Relaxed structures from a DFT study of La on Hf's site in HfO2 (P42/nmc)

They can include metastable forms and reference structures, such as a clean host or a free molecule. Learned potentials proposed many of the starting structures, and made any amorphous part.

A periodic cell (Hf47LaO96, charge -2, atomic moments summing to 0.6 μB), relaxed in r2SCAN:
144
Lattice="0 -7.1528 10.4038 7.1528 -10.7293 0 7.1528 10.7293 0" pbc="T T T"
O 4.471 -6.259 0.244
O 4.496 -2.64 0.223
O 0.923 0.923 0.194
O 4.437 0.885 0.164
O 4.436 4.541 0.237
O 8.04 4.515 0.233
O 8.031 -6.255 0.273
O 8.013 -2.652 0.302
O 11.561 -2.654 0.287
O 11.597 0.903 0.269
O 8.016 0.955 0.257
O 8.031 8.051 0.272
Hf 4.485 -4.45 1.25
Hf 0.854 -0.869 1.248
Hf 4.5 2.687 1.202
Hf 8.006 -8.043 1.27
Hf 8.066 -4.45 1.279
Hf 11.617 -4.437 1.325
Hf 4.543 -0.857 1.251
Hf 11.581 -0.882 1.307
Hf 8.066 -0.837 1.26
Hf 8.06 2.748 1.27
Hf 11.596 2.697 1.267
Hf 8.047 6.275 1.291
O 6.285 3.042 2.138
O 9.837 -7.944 2.233
O 2.721 -0.98 2.205
O 13.371 -1.005 2.236
O 6.214 -7.924 2.267
O 6.281 -4.525 2.259
O 9.816 -4.483 2.314
O 2.689 -4.389 2.251
O 6.297 -0.971 2.314
O 9.805 -0.828 2.307
O 9.825 2.701 2.283
O 6.267 6.34 2.276
O 4.742 1.075 2.627
O 7.856 -9.837 2.704
O 4.543 -2.808 2.765
O 7.998 0.94 2.842
O 11.614 0.916 2.847
O 8.1 4.586 2.845
O 8.041 -6.271 2.882
O 4.43 -6.178 2.853
O 8.074 -2.737 2.904
O 11.573 -2.703 2.884
O 0.919 -2.625 2.93
O 4.46 4.566 2.894
Hf 9.827 -6.283 3.824
Hf 6.24 -6.231 3.849
Hf 6.261 -2.691 3.845
Hf 2.793 -2.635 3.778
Hf 6.208 -9.803 3.884
Hf 2.675 -6.18 3.892
Hf 9.833 -2.751 3.947
Hf 13.416 -2.67 3.891
Hf 6.264 0.754 3.934
La 2.745 0.854 3.874
Hf 9.805 0.896 3.891
Hf 6.273 4.435 3.856
O 6.042 -11.572 4.823
O 6.484 2.62 4.752
O 9.813 2.737 4.848
O 6.136 -8.021 4.87
O 9.912 -4.586 4.925
O 6.307 -4.453 4.863
O 13.385 -4.483 4.854
O 2.597 -4.355 4.88
O 9.885 -0.916 4.862
O 6.502 -0.986 4.961
O 9.876 -7.871 5.089
O 2.516 -1.127 5.139
O 4.405 -6.193 5.439
O 4.559 -2.708 5.397
O 8.061 4.516 5.434
O 4.356 -9.791 5.469
O 7.899 -9.823 5.507
O 7.923 -6.279 5.474
O 11.875 -6.327 5.522
O 8.23 -2.75 5.528
O 11.583 -2.726 5.488
O 4.659 0.903 5.532
O 8.178 0.856 5.487
O 7.679 -13.365 5.586
Hf 4.438 -8.01 6.449
Hf 0.852 -4.435 6.436
Hf 4.451 -0.949 6.425
Hf 11.62 -0.89 6.413
Hf 8.036 2.702 6.382
Hf 8.03 -8.033 6.502
Hf 8.047 -4.519 6.492
Hf 11.647 -4.514 6.453
Hf 4.444 -4.448 6.486
Hf 8.055 -0.933 6.507
Hf 8.075 -11.619 6.576
Hf 11.564 -8.04 6.579
O 6.299 2.677 7.448
O 6.203 -11.611 7.492
O 2.65 -8.039 7.455
O 6.233 -8.019 7.487
O 6.244 -4.492 7.46
O 9.847 -4.535 7.496
O 13.41 -4.486 7.511
O 2.647 -4.436 7.457
O 6.224 -0.914 7.504
O 9.867 -0.945 7.494
O 9.89 -11.536 7.586
O 9.774 -8.085 7.583
O 4.451 -9.788 8.043
O 0.884 -6.239 8.022
O 4.439 -6.244 8.01
O 4.449 -2.699 8.025
O 8.061 -13.33 8.104
O 8.018 -9.867 8.11
O 8.035 -6.251 8.074
O 11.606 -6.33 8.089
O 8.032 -2.689 8.081
O 11.629 -2.739 8.07
O 8.048 0.818 8.068
O 4.475 1.014 8.13
Hf 2.653 -6.248 9.044
Hf 6.214 -6.237 9.04
Hf 13.436 -6.245 9.044
Hf 6.245 -13.399 9.077
Hf 2.68 -9.813 9.058
Hf 6.215 -9.826 9.076
Hf 9.83 -9.814 9.115
Hf 9.817 -6.225 9.105
Hf 2.693 -2.646 9.115
Hf 6.234 -2.624 9.072
Hf 9.851 -2.643 9.055
Hf 6.278 0.914 9.071
O 2.632 -8.038 10.039
O 6.176 -4.448 10.025
O 6.26 -15.206 10.084
O 6.234 -11.611 10.078
O 9.768 -11.599 10.139
O 6.264 -8.012 10.092
O 9.774 -8.011 10.135
O 13.443 -8.023 10.068
O 2.711 -4.452 10.053
O 9.827 -4.437 10.088
O 6.224 -0.859 10.092
O 9.875 -0.87 10.076

A periodic cell (Hf19LaO40, charge -2, atomic moments summing to 0.6 μB), relaxed in r2SCAN:
60
Lattice="3.5764 7.1528 -5.2019 3.5764 7.1528 5.2019 7.1528 -3.5764 -5.2019" pbc="T T T"
O 9.853 2.434 -8.15
O 8.191 4.563 -7.536
Hf 6.378 4.499 -6.483
Hf 9.857 4.489 -6.422
O 9.664 2.696 -5.566
O 9.858 6.296 -5.552
O 6.473 2.7 -5.54
O 6.335 6.33 -5.478
O 13.496 9.782 -5.496
O 8.191 8.112 -5.095
O 8.105 0.849 -4.877
O 4.706 4.47 -4.901
O 8.054 4.543 -4.892
O 11.439 8.085 -4.865
Hf 8.146 -1.009 -3.996
Hf 4.507 6.312 -3.974
Hf 8.029 6.4 -3.994
Hf 8.093 9.823 -3.963
Hf 8.092 2.693 -3.889
Hf 11.591 6.28 -3.909
Hf 11.668 9.857 -3.929
Hf 4.421 2.729 -3.85
O 6.375 -0.629 -2.961
O 9.939 2.748 -2.962
O 9.802 5.999 -2.974
O 6.246 2.632 -2.947
O 6.294 6.023 -2.882
O 6.299 10.092 -2.879
O 9.905 10.051 -2.917
O 2.644 2.663 -2.846
O 4.244 8.028 -2.554
O 8.342 8.069 -2.548
O 4.476 0.952 -2.385
O 4.458 4.316 -2.267
O 11.568 7.926 -2.314
O 8.158 11.773 -2.282
O 8.132 1.166 -2.23
O 8.051 4.227 -2.248
Hf 2.729 0.913 -1.353
Hf 6.306 0.969 -1.373
Hf 9.875 4.435 -1.385
Hf 6.27 4.458 -1.364
La 6.292 8.06 -1.386
Hf 6.347 11.664 -1.363
Hf 2.659 4.47 -1.285
Hf 9.895 8.072 -1.227
O 9.872 6.257 -0.356
O 2.683 2.641 -0.276
O 6.25 2.774 -0.277
O 6.32 6.062 -0.122
O 6.262 10.063 -0.124
O 0.822 0.866 0.096
O 4.295 4.506 0.311
O 8.29 4.464 0.316
O 4.403 8.017 0.255
O 8.181 8.101 0.256
Hf 8.173 6.273 1.283
Hf 4.624 6.243 1.357
O 6.397 6.279 2.365
O 4.559 7.999 2.812

A periodic cell (Hf47LaO96, charge -2, atomic moments summing to 0.7 μB), relaxed in r2SCAN:
144
Lattice="0 -7.1528 10.4038 7.1528 -10.7293 0 7.1528 10.7293 0" pbc="T T T"
O 0.764 0.882 0.119
O 4.602 0.903 0.128
O 8.039 -6.296 0.31
O 4.454 -6.235 0.287
O 4.471 -2.656 0.298
O 8.081 -2.711 0.319
O 11.575 -2.716 0.319
O 8.084 0.889 0.31
O 11.581 0.9 0.31
O 4.47 4.434 0.304
O 8.06 4.506 0.286
O 8.052 8.078 0.293
Hf 8.064 -8.139 1.263
Hf 8.064 -4.515 1.335
Hf 11.615 -4.51 1.334
Hf 4.474 -4.435 1.318
Hf 8.05 -0.923 1.313
Hf 11.632 -0.919 1.303
Hf 0.927 -0.815 1.265
Hf 4.454 -0.81 1.258
Hf 4.441 2.602 1.277
Hf 8.035 2.715 1.29
Hf 11.633 2.714 1.3
Hf 8.046 6.297 1.318
O 6.268 -7.915 2.278
O 9.83 -7.828 2.338
O 2.682 -4.516 2.303
O 6.261 -4.485 2.299
O 9.84 -4.452 2.346
O 2.685 -1.138 2.335
O 13.428 -1.054 2.268
O 6.249 -1.042 2.28
O 9.838 -0.872 2.334
O 9.838 2.633 2.302
O 6.248 2.81 2.268
O 6.26 6.241 2.298
O 7.832 -9.843 2.695
O 4.679 0.884 2.698
O 4.449 -6.26 2.885
O 8.049 -6.144 2.946
O 0.893 -2.827 2.946
O 4.474 -2.825 2.943
O 8.071 -2.705 2.918
O 11.603 -2.71 2.916
O 8.022 0.883 2.884
O 11.653 0.876 2.884
O 8.072 4.465 2.88
O 4.475 4.573 2.94
Hf 6.213 -9.837 3.936
Hf 6.257 -6.256 3.887
Hf 2.684 -6.235 3.898
Hf 9.841 -6.247 3.893
Hf 2.685 -2.703 3.889
Hf 6.26 -2.689 3.897
Hf 9.837 -2.712 3.931
Hf 13.411 -2.689 3.896
La 2.682 0.89 3.878
Hf 6.304 0.884 3.931
Hf 9.835 0.886 3.887
Hf 6.27 4.472 3.886
O 6.15 -11.622 4.887
O 6.158 -8.055 4.889
O 6.253 -4.474 4.905
O 13.408 -4.474 4.903
O 2.677 -4.447 4.944
O 6.356 -0.896 4.898
O 9.839 -0.908 4.909
O 6.364 2.671 4.875
O 9.822 2.692 4.885
O 9.833 -4.51 4.966
O 9.83 -7.867 5.129
O 2.683 -1.087 5.126
O 7.899 -13.4 5.539
O 4.409 -9.833 5.5
O 7.927 -9.841 5.537
O 7.905 -6.273 5.529
O 11.757 -6.276 5.528
O 4.439 -6.239 5.47
O 4.609 -2.674 5.534
O 8.082 -2.709 5.513
O 11.585 -2.709 5.512
O 4.587 0.89 5.537
O 8.106 0.887 5.498
O 8.066 4.495 5.462
Hf 4.476 -8.027 6.476
Hf 0.881 -4.47 6.489
Hf 4.49 -4.471 6.491
Hf 8.056 -4.491 6.509
Hf 11.619 -4.492 6.506
Hf 8.055 -0.908 6.492
Hf 11.618 -0.906 6.485
Hf 8.049 2.701 6.462
Hf 8.067 -11.641 6.573
Hf 8.08 -8.03 6.554
Hf 11.588 -8.037 6.564
Hf 4.452 -0.916 6.559
O 6.237 -11.634 7.511
O 2.682 -8.028 7.498
O 6.252 -8.029 7.505
O 6.268 -4.484 7.517
O 9.838 -4.467 7.532
O 13.405 -4.489 7.518
O 2.684 -4.438 7.518
O 6.277 -0.896 7.516
O 9.839 -0.889 7.517
O 6.274 2.705 7.495
O 9.842 -11.583 7.619
O 9.828 -8.153 7.613
O 0.901 -6.242 8.021
O 4.469 -6.246 8.027
O 8.051 -13.382 8.124
O 8.029 -9.871 8.135
O 4.47 -9.822 8.096
O 8.09 -6.294 8.1
O 11.579 -6.303 8.101
O 4.473 -2.657 8.12
O 8.052 -2.678 8.098
O 11.623 -2.686 8.101
O 4.488 0.89 8.131
O 8.051 0.904 8.095
Hf 2.682 -6.26 9.044
Hf 6.244 -13.406 9.121
Hf 2.683 -9.831 9.101
Hf 6.245 -9.842 9.119
Hf 6.258 -6.263 9.072
Hf 13.417 -6.263 9.063
Hf 2.689 -2.692 9.146
Hf 6.283 -2.673 9.117
Hf 9.839 -2.667 9.111
Hf 6.273 0.89 9.108
Hf 9.835 -9.854 9.161
Hf 9.833 -6.261 9.187
O 6.197 -15.203 10.092
O 6.253 -11.623 10.119
O 6.317 -8.052 10.096
O 13.323 -8.054 10.087
O 2.69 -8.016 10.108
O 2.677 -4.51 10.127
O 6.348 -4.468 10.087
O 9.826 -4.445 10.12
O 6.256 -0.887 10.118
O 9.841 -0.869 10.11
O 9.827 -11.666 10.177
O 9.834 -8.06 10.164

A periodic cell (Hf19LaO40, charge +1), relaxed in HSE06:
60
Lattice="3.5764 7.1528 -5.2019 3.5764 7.1528 5.2019 7.1528 -3.5764 -5.2019" pbc="T T T"
O 9.756 2.499 -8.176
O 7.988 4.452 -7.63
Hf 6.245 4.416 -6.465
Hf 9.774 4.54 -6.519
O 9.671 2.73 -5.584
O 6.326 6.249 -5.565
O 9.688 6.311 -5.486
O 13.586 9.755 -5.543
O 6.33 2.711 -5.356
O 4.595 4.427 -5.009
O 8.022 4.44 -5.029
O 8.027 0.882 -4.884
O 11.449 8.096 -4.934
O 7.835 8.132 -4.774
Hf 7.907 6.227 -4.136
Hf 4.385 6.224 -3.973
Hf 8.045 -0.98 -3.916
Hf 8.12 2.714 -3.897
Hf 11.731 6.312 -3.946
Hf 4.509 2.673 -3.825
Hf 11.458 9.785 -3.819
O 9.907 2.698 -2.919
O 6.225 6.146 -2.945
O 6.35 9.875 -2.872
O 6.23 -0.773 -2.847
O 2.684 2.692 -2.841
O 6.327 2.662 -2.829
O 9.742 6.124 -2.848
O 9.665 9.721 -2.737
O 4.271 8.025 -2.534
O 8.141 11.723 -2.463
O 4.484 4.414 -2.406
O 8.075 4.37 -2.37
O 8.777 7.132 -2.442
O 8.127 0.898 -2.324
O 11.563 7.958 -2.347
O 4.503 1.113 -2.22
Hf 6.289 4.437 -1.414
Hf 2.704 4.524 -1.362
La 6.301 8.009 -1.355
Hf 6.365 11.616 -1.388
Hf 6.338 0.932 -1.346
Hf 2.677 0.961 -1.32
Hf 9.846 4.385 -1.295
Hf 10.023 8.086 -1.025
O 2.637 2.764 -0.268
O 6.162 2.76 -0.2
O 6.357 6.043 -0.15
O 9.933 6.175 -0.213
O 6.215 10.008 -0.124
O 4.319 4.625 0.147
O 0.993 0.852 0.183
O 8.212 4.339 0.245
O 4.385 8.08 0.189
O 8.188 8.039 0.27
Hf 4.433 2.886 1.126
Hf 8.071 6.146 1.236
Hf 4.568 6.343 1.31
O 6.333 6.489 2.303
O 4.437 8.15 2.782

A periodic cell (Hf19LaO40, net moment 1 μB), relaxed in HSE06:
60
Lattice="3.5764 7.1528 -5.2019 3.5764 7.1528 5.2019 7.1528 -3.5764 -5.2019" pbc="T T T"
O 9.779 2.401 -8.207
O 8.078 4.432 -7.606
Hf 6.29 4.478 -6.469
Hf 9.804 4.558 -6.474
O 9.632 2.729 -5.62
O 13.561 9.764 -5.554
O 6.317 6.273 -5.488
O 9.707 6.34 -5.504
O 6.331 2.706 -5.436
O 4.619 4.443 -4.981
O 8.026 4.486 -4.985
O 11.475 8.108 -4.966
O 8.02 0.88 -4.92
O 7.896 8.135 -4.849
Hf 4.411 6.238 -3.977
Hf 7.986 6.282 -4.011
Hf 11.716 6.343 -3.951
Hf 8.055 -0.946 -3.936
Hf 8.106 2.708 -3.944
Hf 11.529 9.818 -3.862
Hf 4.486 2.691 -3.836
O 9.855 5.978 -2.971
O 6.254 -0.763 -2.871
O 6.321 2.662 -2.872
O 9.887 2.681 -2.949
O 6.209 6.117 -2.919
O 6.339 9.869 -2.89
O 2.663 2.664 -2.843
O 9.756 9.824 -2.825
O 4.261 8.002 -2.517
O 4.474 4.356 -2.351
O 8.069 4.378 -2.355
O 8.423 7.51 -2.36
O 11.531 7.917 -2.367
O 8.126 11.705 -2.412
O 8.119 0.897 -2.344
O 4.494 1.067 -2.256
Hf 6.325 0.953 -1.366
Hf 6.287 4.452 -1.42
Hf 6.342 11.623 -1.394
Hf 2.712 0.938 -1.283
Hf 9.864 4.408 -1.329
Hf 2.669 4.502 -1.345
La 6.298 8.007 -1.337
Hf 9.931 8.071 -1.126
O 2.619 2.729 -0.271
O 9.918 6.194 -0.27
O 6.167 2.768 -0.245
O 6.311 6.036 -0.107
O 6.242 10.017 -0.133
O 0.955 0.866 0.203
O 8.222 4.372 0.245
O 4.264 4.596 0.209
O 4.37 8.07 0.243
O 8.165 8.036 0.328
Hf 4.469 2.852 1.161
Hf 8.094 6.163 1.256
Hf 4.596 6.318 1.362
O 6.376 6.326 2.382
O 4.508 7.988 2.834

A periodic cell (Hf19LaO40, charge -1), relaxed in HSE06:
60
Lattice="3.5764 7.1528 -5.2019 3.5764 7.1528 5.2019 7.1528 -3.5764 -5.2019" pbc="T T T"
O 9.831 2.482 -8.111
O 8.15 4.513 -7.572
Hf 6.307 4.472 -6.476
Hf 9.825 4.488 -6.43
O 6.436 2.65 -5.559
O 9.665 2.699 -5.536
O 9.811 6.292 -5.482
O 13.52 9.752 -5.478
O 6.302 6.284 -5.447
O 8.04 8.057 -4.974
O 8.057 0.834 -4.93
O 4.71 4.423 -4.886
O 8.037 4.512 -4.938
O 11.448 8.111 -4.939
Hf 8.049 2.671 -3.952
Hf 8.069 9.844 -3.956
Hf 8.036 -0.959 -3.926
Hf 4.456 6.221 -3.946
Hf 8.064 6.291 -3.923
Hf 11.591 6.323 -3.913
Hf 11.63 9.828 -3.864
Hf 4.388 2.689 -3.811
O 6.251 -0.685 -2.892
O 6.258 2.689 -2.921
O 9.841 2.71 -2.907
O 9.848 6.092 -2.873
O 6.26 6.17 -2.882
O 6.261 9.94 -2.878
O 9.845 10.091 -2.942
O 2.59 2.707 -2.8
O 4.263 8.056 -2.491
O 8.266 8.072 -2.488
O 11.531 8.036 -2.359
O 4.434 1.048 -2.315
O 8.056 1.001 -2.324
O 4.451 4.387 -2.29
O 8.05 4.41 -2.342
O 8.072 11.748 -2.28
Hf 6.276 4.443 -1.384
Hf 9.858 4.401 -1.351
Hf 6.256 11.64 -1.379
Hf 2.687 0.882 -1.281
Hf 6.243 0.938 -1.345
Hf 2.644 4.453 -1.265
La 6.264 8.049 -1.289
Hf 9.852 7.995 -1.225
O 6.125 2.751 -0.299
O 9.858 6.197 -0.272
O 2.642 2.638 -0.24
O 6.266 6.034 -0.096
O 6.246 10.056 -0.092
O 0.901 0.856 0.222
O 8.195 4.389 0.241
O 4.224 4.507 0.325
O 4.37 8.037 0.306
O 8.151 8.047 0.311
Hf 8.085 6.169 1.277
Hf 4.558 6.24 1.387
O 6.358 6.27 2.396
O 4.514 7.939 2.871

A periodic cell (Hf19LaO40, charge -2, net moment 1 μB), relaxed in HSE06:
60
Lattice="3.5764 7.1528 -5.2019 3.5764 7.1528 5.2019 7.1528 -3.5764 -5.2019" pbc="T T T"
O 9.894 2.393 -8.137
O 8.235 4.449 -7.638
Hf 6.335 4.441 -6.534
Hf 9.837 4.562 -6.378
O 6.55 2.6 -5.73
O 9.615 2.733 -5.595
O 13.589 9.792 -5.478
O 6.317 6.221 -5.426
O 9.852 6.36 -5.422
O 8.072 0.784 -4.972
O 8.064 4.551 -4.978
O 8.017 8.007 -4.977
O 11.465 8.225 -5.026
O 4.784 4.355 -4.864
Hf 8.022 2.662 -4.057
Hf 4.506 6.158 -3.969
Hf 11.572 6.457 -3.971
Hf 8.045 9.843 -4.017
Hf 8.057 6.29 -3.882
Hf 8.032 -0.955 -3.839
Hf 11.674 9.847 -3.797
Hf 4.32 2.699 -3.73
O 9.834 10.299 -3.11
O 6.256 2.599 -3.016
O 6.175 -0.684 -2.857
O 9.78 2.661 -2.926
O 2.488 2.728 -2.758
O 9.868 6.097 -2.81
O 6.263 6.18 -2.844
O 6.296 9.956 -2.831
O 8.019 4.325 -2.476
O 8.317 8.207 -2.539
O 8.033 0.905 -2.375
O 4.273 8.11 -2.385
O 11.455 8.104 -2.426
O 4.374 1.123 -2.286
O 4.481 4.335 -2.255
O 8.063 11.832 -2.212
Hf 6.199 0.977 -1.408
Hf 9.756 4.383 -1.407
Hf 6.334 4.502 -1.368
Hf 6.221 11.67 -1.408
La 6.328 8.043 -1.255
Hf 2.659 0.846 -1.204
Hf 2.644 4.458 -1.242
Hf 9.806 7.83 -1.193
O 5.964 2.77 -0.418
O 2.707 2.641 -0.23
O 10.01 6.052 -0.152
O 6.222 10.093 -0.059
O 6.14 6.038 -0.032
O 8.094 4.322 0.114
O 8.215 8.078 0.345
O 1.124 0.833 0.394
O 4.101 4.564 0.386
O 4.364 8.085 0.397
Hf 8.079 6.133 1.162
Hf 4.575 6.256 1.462
O 6.431 6.256 2.417
O 4.474 7.797 3.01

A periodic cell (Hf19LaO40, net moment 1 μB), relaxed in HSE06:
60
Lattice="3.5764 7.1528 -5.2019 3.5764 7.1528 5.2019 7.1528 -3.5764 -5.2019" pbc="T T T"
O 9.836 2.495 -8.119
O 8.161 4.513 -7.581
Hf 6.301 4.451 -6.479
Hf 9.84 4.483 -6.416
O 6.356 2.629 -5.54
O 9.705 2.683 -5.53
O 6.326 6.261 -5.472
O 9.812 6.297 -5.462
O 13.485 9.82 -5.457
O 8.059 0.834 -4.967
O 8.046 4.476 -4.966
O 8.038 8.017 -4.985
O 11.461 8.156 -4.962
O 4.663 4.444 -4.888
Hf 8.068 2.646 -3.973
Hf 4.47 6.253 -3.952
Hf 8.097 -0.934 -3.903
Hf 8.073 6.242 -3.932
Hf 11.592 6.377 -3.936
Hf 8.107 9.73 -3.927
Hf 11.643 9.891 -3.888
Hf 4.387 2.686 -3.826
O 6.289 -0.701 -2.853
O 6.289 2.697 -2.925
O 9.808 2.703 -2.883
O 6.266 6.155 -2.893
O 6.313 9.933 -2.853
O 9.854 10.1 -2.938
O 2.577 2.674 -2.801
O 9.866 6.13 -2.844
O 4.272 8.054 -2.487
O 8.259 8.076 -2.495
O 8.081 4.45 -2.399
O 11.528 8.063 -2.384
O 4.475 1.047 -2.328
O 8.081 0.955 -2.344
O 4.439 4.338 -2.292
O 8.085 11.824 -2.252
Hf 6.303 4.389 -1.468
Hf 9.845 4.442 -1.35
Hf 6.282 11.665 -1.352
Hf 2.713 0.891 -1.275
Hf 6.274 0.933 -1.341
Hf 2.615 4.465 -1.334
La 6.24 8.014 -1.276
Hf 9.852 7.968 -1.227
O 6.087 2.752 -0.299
O 2.718 2.691 -0.224
O 5.884 5.899 -0.153
O 9.889 6.191 -0.226
O 6.244 10.048 -0.091
O 0.997 0.884 0.241
O 8.089 4.473 0.197
O 8.102 7.988 0.296
O 4.356 8.088 0.331
O 4.206 4.508 0.371
Hf 8.16 6.199 1.352
Hf 4.531 6.325 1.459
O 6.386 6.342 2.349
O 4.5 7.915 2.917

A periodic cell (Hf19LaO40, charge +1), relaxed in DD-RSH-CAM:
60
Lattice="3.5764 7.1528 -5.2019 3.5764 7.1528 5.2019 7.1528 -3.5764 -5.2019" pbc="T T T"
O 9.759 2.493 -8.18
O 7.99 4.453 -7.625
Hf 6.246 4.416 -6.463
Hf 9.769 4.538 -6.518
O 9.669 2.728 -5.587
O 6.332 6.25 -5.568
O 9.681 6.309 -5.493
O 13.59 9.756 -5.548
O 6.332 2.707 -5.362
O 4.599 4.427 -5.005
O 8.02 4.44 -5.024
O 8.022 0.88 -4.88
O 11.439 8.095 -4.926
O 7.839 8.133 -4.776
Hf 7.908 6.23 -4.138
Hf 4.386 6.224 -3.975
Hf 8.041 -0.981 -3.917
Hf 8.117 2.712 -3.898
Hf 11.734 6.314 -3.942
Hf 4.511 2.675 -3.824
Hf 11.463 9.786 -3.82
O 6.229 -0.772 -2.852
O 9.906 2.697 -2.922
O 6.227 6.147 -2.95
O 9.736 6.13 -2.852
O 6.348 9.878 -2.876
O 2.687 2.692 -2.844
O 6.326 2.663 -2.834
O 9.671 9.73 -2.746
O 4.264 8.027 -2.532
O 8.14 11.723 -2.457
O 4.486 4.412 -2.402
O 8.077 4.364 -2.365
O 8.784 7.128 -2.445
O 8.124 0.902 -2.318
O 11.567 7.957 -2.34
O 4.503 1.114 -2.221
Hf 6.29 4.436 -1.415
Hf 2.707 4.522 -1.361
La 6.291 8.011 -1.351
Hf 6.363 11.618 -1.391
Hf 6.334 0.932 -1.346
Hf 2.678 0.961 -1.32
Hf 9.847 4.385 -1.295
Hf 10.026 8.081 -1.025
O 2.639 2.763 -0.273
O 6.161 2.762 -0.207
O 6.359 6.039 -0.153
O 9.936 6.174 -0.216
O 6.208 10.015 -0.125
O 0.995 0.851 0.187
O 4.317 4.623 0.153
O 4.386 8.08 0.198
O 8.217 4.341 0.251
O 8.19 8.039 0.271
Hf 4.433 2.884 1.125
Hf 8.07 6.149 1.236
Hf 4.564 6.34 1.314
O 6.331 6.488 2.299
O 4.438 8.149 2.788

A periodic cell (Hf19LaO40, net moment 1 μB), relaxed in DD-RSH-CAM:
60
Lattice="3.5764 7.1528 -5.2019 3.5764 7.1528 5.2019 7.1528 -3.5764 -5.2019" pbc="T T T"
O 9.778 2.398 -8.207
O 8.078 4.435 -7.598
Hf 6.291 4.48 -6.466
Hf 9.803 4.559 -6.47
O 9.63 2.729 -5.621
O 13.564 9.762 -5.554
O 6.317 6.276 -5.489
O 9.706 6.342 -5.508
O 6.331 2.707 -5.442
O 4.621 4.446 -4.974
O 8.026 4.49 -4.979
O 11.475 8.109 -4.962
O 8.013 0.882 -4.92
O 7.892 8.138 -4.854
Hf 4.41 6.238 -3.973
Hf 7.978 6.292 -4.011
Hf 11.735 6.347 -3.959
Hf 8.051 -0.943 -3.94
Hf 8.105 2.71 -3.946
Hf 11.53 9.817 -3.86
Hf 4.493 2.693 -3.833
O 9.856 5.96 -2.99
O 6.252 -0.763 -2.878
O 6.323 2.664 -2.873
O 9.885 2.681 -2.949
O 6.207 6.114 -2.922
O 6.335 9.876 -2.898
O 2.67 2.665 -2.848
O 9.76 9.834 -2.832
O 4.257 8.004 -2.513
O 8.429 7.511 -2.365
O 11.529 7.907 -2.365
O 8.125 11.706 -2.405
O 8.117 0.899 -2.34
O 4.494 1.07 -2.253
O 4.474 4.354 -2.345
O 8.072 4.377 -2.347
Hf 6.323 0.951 -1.367
Hf 6.289 4.449 -1.419
Hf 6.339 11.625 -1.398
Hf 2.71 0.938 -1.286
Hf 9.865 4.399 -1.32
Hf 2.669 4.501 -1.342
La 6.302 8.005 -1.341
Hf 9.923 8.069 -1.13
O 2.616 2.729 -0.277
O 9.919 6.192 -0.279
O 6.168 2.766 -0.25
O 6.312 6.032 -0.109
O 6.244 10.022 -0.137
O 0.954 0.865 0.209
O 4.263 4.593 0.216
O 8.226 4.371 0.254
O 8.168 8.037 0.332
O 4.371 8.072 0.252
Hf 4.47 2.848 1.161
Hf 8.092 6.164 1.257
Hf 4.594 6.316 1.365
O 6.375 6.326 2.378
O 4.506 7.986 2.84

A periodic cell (Hf19LaO40, charge -1), relaxed in DD-RSH-CAM:
60
Lattice="3.5764 7.1528 -5.2019 3.5764 7.1528 5.2019 7.1528 -3.5764 -5.2019" pbc="T T T"
O 9.831 2.48 -8.116
O 8.148 4.514 -7.567
Hf 6.305 4.473 -6.476
Hf 9.823 4.487 -6.429
O 6.438 2.652 -5.561
O 9.664 2.697 -5.539
O 6.303 6.284 -5.452
O 9.811 6.291 -5.485
O 13.521 9.754 -5.484
O 8.039 8.055 -4.97
O 8.057 0.835 -4.927
O 4.709 4.425 -4.881
O 8.038 4.511 -4.936
O 11.446 8.112 -4.932
Hf 8.049 2.671 -3.952
Hf 8.07 9.843 -3.958
Hf 8.035 -0.957 -3.927
Hf 4.455 6.223 -3.948
Hf 8.065 6.29 -3.925
Hf 11.592 6.323 -3.913
Hf 11.63 9.828 -3.863
Hf 4.391 2.691 -3.808
O 6.25 -0.685 -2.897
O 6.26 2.689 -2.923
O 9.84 2.71 -2.908
O 9.849 6.091 -2.879
O 6.261 6.168 -2.888
O 6.261 9.941 -2.884
O 9.845 10.092 -2.947
O 2.592 2.707 -2.804
O 4.259 8.058 -2.488
O 8.27 8.071 -2.486
O 11.533 8.034 -2.354
O 8.055 1.001 -2.32
O 4.435 1.05 -2.31
O 4.452 4.386 -2.287
O 8.05 4.41 -2.337
O 8.071 11.749 -2.277
Hf 6.276 4.441 -1.385
Hf 9.858 4.403 -1.351
Hf 6.256 11.642 -1.381
Hf 2.687 0.882 -1.281
Hf 6.243 0.936 -1.344
Hf 2.646 4.452 -1.265
La 6.264 8.049 -1.289
Hf 9.854 7.997 -1.224
O 6.124 2.749 -0.304
O 9.858 6.198 -0.275
O 2.641 2.638 -0.245
O 6.266 6.03 -0.099
O 6.246 10.06 -0.095
O 0.902 0.857 0.226
O 8.198 4.389 0.248
O 4.224 4.505 0.33
O 4.369 8.036 0.311
O 8.151 8.048 0.315
Hf 8.084 6.17 1.278
Hf 4.556 6.239 1.39
O 6.357 6.271 2.391
O 4.513 7.936 2.876
